Relaxed structures: Ni4GeSi3

Biaxial strain was applied to Ni4GeSi3 in the (0001) plane. Positive strain is tensile. Indices refer to the conventional cell of the ordered crystal (R3). On the cubic axes of the simpler crystal in which Si and Ge aren't told apart, (0001) is of the type {111}. The atoms and the rest of the lattice relaxed, so that the only stress is the imposed one.

Ni4GeSi3 (R3), -1.2% biaxial strain in the (0001) plane, relaxed in PBE:
{"group": "R3", "cell": {"a": 6.357, "c": 8.123}, "sites": [["Ge", "3a", 0, 0, 0.1513], ["Ni", "3a", 0, 0, 0.8458], ["Ni", "9b", 0.0974, 0.6894, 0.0531], ["Si", "9b", 0.0414, 0.2669, 0.6145]]}

Ni4GeSi3 (R3), -2.4% biaxial strain in the (0001) plane, relaxed in PBE:
{"group": "R3", "cell": {"a": 6.28, "c": 8.244}, "sites": [["Ge", "3a", 0, 0, 0.1508], ["Ni", "3a", 0, 0, 0.8451], ["Ni", "9b", 0.0987, 0.6895, 0.0537], ["Si", "9b", 0.0421, 0.2669, 0.6143]]}

Ni4GeSi3 (R3), -3.6% biaxial strain in the (0001) plane, relaxed in PBE:
{"group": "R3", "cell": {"a": 6.203, "c": 8.403}, "sites": [["Ge", "3a", 0, 0, 0.151], ["Ni", "3a", 0, 0, 0.8425], ["Ni", "9b", 0.0999, 0.6893, 0.0549], ["Si", "9b", 0.0432, 0.2678, 0.614]]}

Ni4GeSi3 (R3), -3.6% biaxial strain in the (0001) plane, other dimensions held, relaxed in PBE:
{"group": "R3", "cell": {"a": 6.203, "c": 8.014}, "sites": [["Ge", "3a", 0, 0, 0.1508], ["Ni", "3a", 0, 0, 0.846], ["Ni", "9b", 0.0996, 0.6925, 0.0532], ["Si", "9b", 0.0406, 0.2664, 0.6145]]}
